Relaxed structures: MnCo2Ga8

Films of MnCo2Ga8 with (110) faces were cut to different thicknesses. Each has the bulk's composition, and bare surfaces. Indices refer to the conventional cell of the ordered crystal (Cmmm). The in-plane lattice was held at the bulk's, and all atoms relaxed.

The (110) surface of MnCo2Ga8 (Cmmm), 6.4 Å film, spin-polarized, relaxed in PBEsol:
11
Lattice="4.0304 0 0 0 6.6412 0 0 0 17.8762" pbc="T T F"
Ga 0 1.36 6.427
Ga 2.015 5.316 7.029
Ga 0 3.788 7.398
Co 0 6.204 7.905
Ga 2.015 0.545 8.747
Mn 0 1.83 8.938
Ga 2.015 3.115 9.129
Co 0 4.097 9.971
Ga 0 6.512 10.478
Ga 2.015 4.985 10.847
Ga 0 2.299 11.449

The (110) surface of MnCo2Ga8 (Cmmm), 12.8 Å film, spin-polarized, relaxed in PBEsol:
22
Lattice="4.0304 0 0 0 6.6412 0 0 0 24.2603" pbc="T T F"
Ga 0 1.932 6.372
Ga 2.015 5.431 6.648
Co 0 6.441 7.412
Ga 0 4.1 7.902
Ga 2.015 0.842 8.186
Mn 0 1.888 8.972
Ga 2.015 3.011 9.706
Ga 0 6.196 9.799
Co 0 3.962 10.509
Ga 0 1.635 11.393
Ga 2.015 5.078 11.368
Ga 2.015 0.411 12.892
Ga 0 3.855 12.867
Co 0 1.528 13.751
Ga 0 5.934 14.462
Ga 2.015 2.478 14.554
Mn 0 3.601 15.288
Ga 2.015 4.648 16.074
Ga 0 1.389 16.358
Co 0 5.689 16.848
Ga 2.015 0.058 17.613
Ga 0 3.557 17.888

The (110) surface of MnCo2Ga8 (Cmmm), 19.2 Å film, spin-polarized, relaxed in PBEsol:
33
Lattice="4.0304 0 0 0 6.6412 0 0 0 30.6444" pbc="T T F"
Ga 0 1.933 6.379
Ga 2.015 5.439 6.634
Co 0 6.44 7.407
Ga 0 4.104 7.907
Ga 2.015 0.838 8.19
Mn 0 1.89 8.969
Ga 2.015 3.014 9.711
Ga 0 6.193 9.796
Co 0 3.96 10.513
Ga 0 1.633 11.383
Ga 2.015 5.081 11.385
Ga 2.015 0.426 12.9
Ga 0 3.857 12.878
Co 0 1.542 13.731
Ga 2.015 2.576 14.506
Ga 0 5.94 14.456
Mn 0 3.66 15.322
Ga 2.015 4.743 16.138
Ga 0 1.379 16.189
Co 0 5.777 16.913
Ga 2.015 0.252 17.744
Ga 0 3.463 17.767
Ga 2.015 2.239 19.26
Ga 0 5.687 19.262
Co 0 3.359 20.131
Ga 0 1.126 20.848
Ga 2.015 4.306 20.934
Mn 0 5.429 21.675
Ga 2.015 6.481 22.454
Ga 0 3.215 22.738
Co 0 0.88 23.237
Ga 2.015 1.88 24.01
Ga 0 5.386 24.265
